Relaxed structures: Na4RuH6

In Na4RuH6, one Ru atom in 4 was replaced by Fe, Re or Ir. All runs used one cell of 44 atoms, in which the atoms and the lattice relaxed.

Na4RuH6 (R-3c), relaxed in HSE06:
{"group": "R-3c", "cell": {"a": 9.081, "c": 11.32}, "sites": [["H", "36f", 0.0334, 0.1706, 0.9119], ["Na", "6a", 0, 0, 0.25], ["Na", "18e", 0, 0.3864, 0.75], ["Ru", "6b", 0, 0, 0]]}

Fe substituting for Ru in Na4RuH6 (R-3c), 1 in 4, relaxed in r2SCAN:
{"group": "R-3", "cell": {"a": 8.997, "c": 22.392}, "sites": [["Fe", "3a", 0, 0, 0], ["H", "18f", 0.0286, 0.1627, 0.0422], ["H", "18f", 0.0302, 0.8592, 0.795], ["H", "18f", 0.0308, 0.8593, 0.294], ["H", "18f", 0.0314, 0.1715, 0.5445], ["Na", "6c", 0, 0, 0.1231], ["Na", "6c", 0, 0, 0.3748], ["Na", "18f", 0.0001, 0.6208, 0.8748], ["Na", "18f", 0.0039, 0.3835, 0.6255], ["Ru", "3b", 0, 0, 0.5], ["Ru", "6c", 0, 0, 0.2495]]}

Fe substituting for Ru in Na4RuH6 (R-3c), 1 in 4, relaxed in PBEsol:
{"group": "R-3", "cell": {"a": 9.0, "c": 22.504}, "sites": [["Fe", "3a", 0, 0, 0], ["H", "18f", 0.0276, 0.1604, 0.0411], ["H", "18f", 0.0302, 0.8596, 0.7944], ["H", "18f", 0.0312, 0.8601, 0.2935], ["H", "18f", 0.0317, 0.171, 0.544], ["Na", "6c", 0, 0, 0.1231], ["Na", "6c", 0, 0, 0.3748], ["Na", "18f", 0.0004, 0.619, 0.8746], ["Na", "18f", 0.0038, 0.385, 0.6255], ["Ru", "3b", 0, 0, 0.5], ["Ru", "6c", 0, 0, 0.2495]]}

Fe substituting for Ru in Na4RuH6 (R-3c), 1 in 4, relaxed in HSE06:
{"group": "R-3", "cell": {"a": 9.028, "c": 22.482}, "sites": [["Fe", "3a", 0, 0, 0], ["H", "18f", 0.0321, 0.8674, 0.0426], ["H", "18f", 0.0328, 0.1712, 0.7948], ["H", "18f", 0.0333, 0.8618, 0.5444], ["H", "18f", 0.0333, 0.1716, 0.294], ["Na", "6c", 0, 0, 0.1231], ["Na", "6c", 0, 0, 0.3748], ["Na", "18f", 0.0002, 0.6156, 0.1251], ["Na", "18f", 0.0039, 0.6148, 0.6255], ["Ru", "3b", 0, 0, 0.5], ["Ru", "6c", 0, 0, 0.2496]]}

Re substituting for Ru in Na4RuH6 (R-3c), 1 in 4, spin-polarized, relaxed in r2SCAN:
{"group": "R-3", "cell": {"a": 9.074, "c": 22.678}, "sites": [["H", "18f", 0.0296, 0.8599, 0.5439], ["H", "18f", 0.0298, 0.1698, 0.2948], ["H", "18f", 0.0303, 0.1697, 0.7932], ["H", "18f", 0.0329, 0.8582, 0.0462], ["Na", "6c", 0, 0, 0.1272], ["Na", "6c", 0, 0, 0.3754], ["Na", "18f", 0.0003, 0.6204, 0.1246], ["Na", "18f", 0.0037, 0.3793, 0.3755], ["Re", "3a", 0, 0, 0], ["Ru", "3b", 0, 0, 0.5], ["Ru", "6c", 0, 0, 0.2509]]}

Re substituting for Ru in Na4RuH6 (R-3c), 1 in 4, spin-polarized, relaxed in PBEsol:
{"group": "R-3", "cell": {"a": 9.075, "c": 22.782}, "sites": [["H", "18f", 0.0299, 0.8606, 0.5433], ["H", "18f", 0.0299, 0.1694, 0.2942], ["H", "18f", 0.0302, 0.169, 0.7926], ["H", "18f", 0.0332, 0.8587, 0.0458], ["Na", "6c", 0, 0, 0.1271], ["Na", "6c", 0, 0, 0.3754], ["Na", "18f", 0.0004, 0.6186, 0.1245], ["Na", "18f", 0.0035, 0.3813, 0.3754], ["Re", "3a", 0, 0, 0], ["Ru", "3b", 0, 0, 0.5], ["Ru", "6c", 0, 0, 0.2509]]}

Ir substituting for Ru in Na4RuH6 (R-3c), 1 in 4, spin-polarized, relaxed in r2SCAN:
{"group": "R-3", "cell": {"a": 9.088, "c": 22.701}, "sites": [["H", "18f", 0.0277, 0.17, 0.2946], ["H", "18f", 0.0304, 0.1699, 0.7935], ["H", "18f", 0.0328, 0.8663, 0.0428], ["H", "18f", 0.0371, 0.8644, 0.5444], ["Ir", "3a", 0, 0, 0], ["Na", "6c", 0, 0, 0.1264], ["Na", "6c", 0, 0, 0.3755], ["Na", "18f", 0.0012, 0.3885, 0.8734], ["Na", "18f", 0.0058, 0.3786, 0.3751], ["Ru", "3b", 0, 0, 0.5], ["Ru", "6c", 0, 0, 0.2506]]}

Ir substituting for Ru in Na4RuH6 (R-3c), 1 in 4, spin-polarized, relaxed in PBEsol:
{"group": "R-3", "cell": {"a": 9.092, "c": 22.799}, "sites": [["H", "18f", 0.028, 0.1694, 0.2941], ["H", "18f", 0.0312, 0.1695, 0.7928], ["H", "18f", 0.033, 0.8664, 0.0425], ["H", "18f", 0.0371, 0.8652, 0.5438], ["Ir", "3a", 0, 0, 0], ["Na", "6c", 0, 0, 0.1265], ["Na", "6c", 0, 0, 0.3756], ["Na", "18f", 0.0011, 0.39, 0.8735], ["Na", "18f", 0.0058, 0.3802, 0.3751], ["Ru", "3b", 0, 0, 0.5], ["Ru", "6c", 0, 0, 0.2507]]}
